Relaxed structures: SnO2

In SnO2, every Sn atom was replaced by Ti or Hf. Each began in the structure of SnO2, and the atoms and the lattice relaxed within its symmetry.

TiO2 (Pbcn), held on the lattice of SnO2, relaxed in PBEsol (VASP):
{"group": "Pbcn", "cell": {"a": 4.747, "b": 5.757, "c": 5.254}, "sites": [["O", "8d", 0.2286, 0.1332, 0.4178], ["Ti", "4c", 0, 0.1842, 0.75]]}
